Relaxed structures: HfSiC2

In HfSiC2, one C atom in 18 (next to 1 Hf and 3 Si) was replaced by N or P. All runs used one cell of 36 atoms, in which the atoms and the lattice relaxed.

HfSiC2 (P3m1), relaxed in r2SCAN+D3(BJ):
{"group": "P3m1", "cell": {"a": 3.352, "c": 5.335}, "sites": [["C", "1b", "1/3", "2/3", 0.35], ["C", "1c", "2/3", "1/3", 0.9067], ["Hf", "1c", "2/3", "1/3", 0.4893], ["Si", "1b", "1/3", "2/3", 0.004]]}

N substituting for C (next to 1 Hf and 3 Si) in HfSiC2 (P3m1), 1 in 18, relaxed in r2SCAN:
{"group": "R3m", "cell": {"a": 10.019, "c": 16.229}, "sites": [["C", "3a", 0, 0, 0.5265], ["C", "3a", 0, 0, 0.8565], ["C", "9b", 0.2184, 0.1092, 0.3371], ["C", "9b", 0.2199, 0.1099, 0.0047], ["C", "9b", 0.2217, 0.4435, 0.3385], ["C", "18c", 0.0002, 0.3318, 0.1907], ["Hf", "3a", 0, 0, 0.0555], ["Hf", "3a", 0, 0, 0.3892], ["Hf", "3a", 0, 0, 0.7181], ["Hf", "18c", 0.0007, 0.3334, 0.0517], ["N", "3a", 0, 0, 0.1911], ["Si", "9b", 0.2202, 0.1101, 0.8902], ["Si", "9b", 0.2203, 0.4406, 0.8912], ["Si", "9b", 0.2219, 0.4438, 0.2245]]}

N substituting for C (next to 1 Hf and 3 Si) in HfSiC2 (P3m1), 1 in 18, relaxed in PBEsol:
{"group": "R3m", "cell": {"a": 9.978, "c": 16.17}, "sites": [["C", "3a", 0, 0, 0.5271], ["C", "3a", 0, 0, 0.8568], ["C", "9b", 0.218, 0.109, 0.3372], ["C", "9b", 0.2201, 0.1101, 0.0046], ["C", "9b", 0.2217, 0.4434, 0.3386], ["C", "18c", 0.0003, 0.332, 0.1909], ["Hf", "3a", 0, 0, 0.0554], ["Hf", "3a", 0, 0, 0.39], ["Hf", "3a", 0, 0, 0.7185], ["Hf", "18c", 0.0008, 0.3334, 0.0521], ["N", "3a", 0, 0, 0.1909], ["Si", "9b", 0.2205, 0.1102, 0.8895], ["Si", "9b", 0.2206, 0.4412, 0.8906], ["Si", "9b", 0.2219, 0.4437, 0.224]]}

N substituting for C (next to 1 Hf and 3 Si) in HfSiC2 (P3m1), 1 in 18, relaxed in r2SCAN+D3(BJ):
{"group": "R3m", "cell": {"a": 9.984, "c": 16.182}, "sites": [["C", "3a", 0, 0, 0.5267], ["C", "3a", 0, 0, 0.8566], ["C", "9b", 0.2182, 0.1091, 0.3371], ["C", "9b", 0.2199, 0.11, 0.0046], ["C", "9b", 0.2217, 0.4434, 0.3385], ["C", "18c", 0.0002, 0.3318, 0.1908], ["Hf", "3a", 0, 0, 0.0555], ["Hf", "3a", 0, 0, 0.3895], ["Hf", "3a", 0, 0, 0.7182], ["Hf", "18c", 0.0007, 0.3334, 0.0519], ["N", "3a", 0, 0, 0.1912], ["Si", "9b", 0.2203, 0.1101, 0.89], ["Si", "9b", 0.2204, 0.4408, 0.8911], ["Si", "9b", 0.2219, 0.4438, 0.2243]]}

P substituting for C (next to 1 Hf and 3 Si) in HfSiC2 (P3m1), 1 in 18, relaxed in r2SCAN:
{"group": "R3m", "cell": {"a": 10.159, "c": 16.309}, "sites": [["C", "3a", 0, 0, 0.5248], ["C", "3a", 0, 0, 0.8646], ["C", "9b", 0.2157, 0.4314, 0.6706], ["C", "9b", 0.2206, 0.1103, 0.6742], ["C", "9b", 0.2215, 0.4429, 0.0066], ["C", "18c", 0.0029, 0.3334, 0.5253], ["Hf", "3a", 0, 0, 0.0106], ["Hf", "3a", 0, 0, 0.3859], ["Hf", "3a", 0, 0, 0.724], ["Hf", "18c", 0.001, 0.3337, 0.3873], ["P", "3a", 0, 0, 0.1764], ["Si", "9b", 0.2102, 0.4203, 0.8943], ["Si", "9b", 0.2159, 0.4319, 0.5569], ["Si", "9b", 0.2205, 0.1102, 0.5601]]}

P substituting for C (next to 1 Hf and 3 Si) in HfSiC2 (P3m1), 1 in 18, relaxed in PBEsol:
{"group": "R3m", "cell": {"a": 10.118, "c": 16.24}, "sites": [["C", "3a", 0, 0, 0.5254], ["C", "3a", 0, 0, 0.8645], ["C", "9b", 0.2155, 0.431, 0.6705], ["C", "9b", 0.2208, 0.1104, 0.6744], ["C", "9b", 0.2217, 0.4435, 0.0068], ["C", "18c", 0.0004, 0.3362, 0.1922], ["Hf", "3a", 0, 0, 0.0098], ["Hf", "3a", 0, 0, 0.3867], ["Hf", "3a", 0, 0, 0.7242], ["Hf", "18c", 0.0009, 0.3335, 0.3877], ["P", "3a", 0, 0, 0.1755], ["Si", "9b", 0.2102, 0.4203, 0.8939], ["Si", "9b", 0.2163, 0.4326, 0.5561], ["Si", "9b", 0.2207, 0.1103, 0.5597]]}

P substituting for C (next to 1 Hf and 3 Si) in HfSiC2 (P3m1), 1 in 18, relaxed in r2SCAN+D3(BJ):
{"group": "R3m", "cell": {"a": 10.124, "c": 16.259}, "sites": [["C", "3a", 0, 0, 0.5249], ["C", "3a", 0, 0, 0.8646], ["C", "9b", 0.2156, 0.4313, 0.6705], ["C", "9b", 0.2207, 0.1103, 0.6741], ["C", "9b", 0.2215, 0.4431, 0.0065], ["C", "18c", 0.0001, 0.3362, 0.192], ["Hf", "3a", 0, 0, 0.011], ["Hf", "3a", 0, 0, 0.3861], ["Hf", "3a", 0, 0, 0.7241], ["Hf", "18c", 0.001, 0.3336, 0.3875], ["P", "3a", 0, 0, 0.1763], ["Si", "9b", 0.2102, 0.4203, 0.8941], ["Si", "9b", 0.2161, 0.4322, 0.5568], ["Si", "9b", 0.2205, 0.1103, 0.56]]}
